Relaxed structures: Cd7SeTe6

In Cd7SeTe6, every Cd atom was replaced by Mg or Zn. Each began in the structure of Cd7SeTe6, and the atoms and the lattice relaxed within its symmetry.

Zn7SeTe6 (R-3m), held on the lattice of Cd7SeTe6, relaxed in PBE (VASP):
{"group": "R-3m", "cell": {"a": 4.276, "c": 74.224}, "sites": [["Se", "3b", 0, 0, 0.5], ["Te", "6c", 0, 0, 0.0676], ["Te", "6c", 0, 0, 0.2135], ["Te", "6c", 0, 0, 0.354], ["Zn", "3a", 0, 0, 0], ["Zn", "6c", 0, 0, 0.1495], ["Zn", "6c", 0, 0, 0.2798], ["Zn", "6c", 0, 0, 0.4391]]}
